Relaxed structures: Ti2V4MoWSi4

In Ti2V4MoWSi4, every Si atom was replaced by C or Ge. Each began in the structure of Ti2V4MoWSi4, and the atoms and the lattice relaxed within its symmetry.

Ti2V4MoWC4 (Cm), relaxed in PBEsol:
{"group": "Cm", "cell": {"a": 9.265, "b": 5.882, "c": 6.854, "beta": 132.43}, "sites": [["C", "2a", 0.3737, 0.5, 0.7421], ["C", "2a", 0.3739, 0, 0.7428], ["C", "4b", 0.1255, 0.2505, 0.2582], ["Mo", "2a", 0.1677, 0, 0.0835], ["Ti", "4b", 0.3278, 0.2503, 0.9147], ["V", "2a", 0.0883, 0, 0.4198], ["V", "2a", 0.0887, 0.5, 0.4214], ["V", "4b", 0.4162, 0.2501, 0.5801], ["W", "2a", 0.1685, 0.5, 0.0845]]}

Ti2V4MoWC4 (Cm), relaxed in HSE06:
{"group": "Cm", "cell": {"a": 9.267, "b": 5.9, "c": 6.825, "beta": 132.48}, "sites": [["C", "2a", 0.3732, 0.5, 0.7406], ["C", "2a", 0.3733, 0, 0.7411], ["C", "4b", 0.1257, 0.2505, 0.2597], ["Mo", "2a", 0.1671, 0, 0.0829], ["Ti", "4b", 0.3278, 0.2502, 0.9158], ["V", "2a", 0.0895, 0, 0.4212], ["V", "2a", 0.0899, 0.5, 0.4229], ["V", "4b", 0.4159, 0.25, 0.5781], ["W", "2a", 0.1681, 0.5, 0.0841]]}

Ti2V4MoWGe4 (Cm), relaxed in PBEsol:
{"group": "Cm", "cell": {"a": 9.264, "b": 6.168, "c": 6.569, "beta": 110.53}, "sites": [["Ge", "2a", 0.0823, 0.5, 0.493], ["Ge", "2a", 0.0829, 0, 0.4929], ["Ge", "4b", 0.3345, 0.2507, 0.5049], ["Mo", "2a", 0.3132, 0.5, 0.1708], ["Ti", "4b", 0.2272, 0.2513, 0.8326], ["V", "2a", 0.4804, 0, 0.8384], ["V", "2a", 0.4827, 0.5, 0.8383], ["V", "4b", 0.0614, 0.2502, 0.1604], ["W", "2a", 0.3124, 0, 0.1707]]}

Ti2V4MoWGe4 (Cm), relaxed in HSE06:
{"group": "Cm", "cell": {"a": 9.358, "b": 6.149, "c": 6.588, "beta": 110.52}, "sites": [["Ge", "2a", 0.081, 0.5, 0.4915], ["Ge", "2a", 0.0818, 0, 0.4915], ["Ge", "4b", 0.3328, 0.2508, 0.5043], ["Mo", "2a", 0.3141, 0.5, 0.1726], ["Ti", "4b", 0.228, 0.2515, 0.834], ["V", "2a", 0.4819, 0, 0.8388], ["V", "2a", 0.4842, 0.5, 0.8388], ["V", "4b", 0.0611, 0.2501, 0.1588], ["W", "2a", 0.3131, 0, 0.1725]]}

Ti2V4MoWGe4 (Cm), held on the lattice of Ti2V4MoWSi4, relaxed in r2SCAN:
{"group": "Cm", "cell": {"a": 8.513, "b": 6.549, "c": 6.35, "beta": 109.8}, "sites": [["Ge", "2a", 0.1227, 0, 0.4921], ["Ge", "2a", 0.1235, 0.5, 0.4914], ["Ge", "4b", 0.3765, 0.2501, 0.5077], ["Mo", "2a", 0.2954, 0.5, 0.1788], ["Ti", "4b", 0.2062, 0.2509, 0.8262], ["V", "2a", 0.4554, 0, 0.8278], ["V", "2a", 0.4575, 0.5, 0.8277], ["V", "4b", 0.0426, 0.2499, 0.1681], ["W", "2a", 0.2952, 0, 0.1783]]}

Ti2V4MoWGe4 (Cm), held on the lattice of Ti2V4MoWSi4, relaxed in PBEsol:
{"group": "Cm", "cell": {"a": 8.513, "b": 6.476, "c": 6.331, "beta": 109.84}, "sites": [["Ge", "2a", 0.1224, 0, 0.4916], ["Ge", "2a", 0.1234, 0.5, 0.4907], ["Ge", "4b", 0.3768, 0.2501, 0.5089], ["Mo", "2a", 0.2949, 0.5, 0.1773], ["Ti", "4b", 0.2064, 0.2511, 0.8266], ["V", "2a", 0.4561, 0, 0.8302], ["V", "2a", 0.4581, 0.5, 0.8301], ["V", "4b", 0.042, 0.2498, 0.1662], ["W", "2a", 0.2947, 0, 0.1766]]}

Ti2V4MoWGe4 (Cm), held on the lattice of Ti2V4MoWSi4, relaxed in HSE06:
{"group": "Cm", "cell": {"a": 8.495, "b": 6.536, "c": 6.339, "beta": 110.07}, "sites": [["Ge", "2a", 0.1225, 0, 0.4917], ["Ge", "2a", 0.1235, 0.5, 0.4907], ["Ge", "4b", 0.3758, 0.2503, 0.5081], ["Mo", "2a", 0.2967, 0.5, 0.1797], ["Ti", "4b", 0.2056, 0.2511, 0.8263], ["V", "2a", 0.4543, 0, 0.8267], ["V", "2a", 0.4567, 0.5, 0.827], ["V", "4b", 0.0435, 0.2498, 0.1682], ["W", "2a", 0.2965, 0, 0.1791]]}
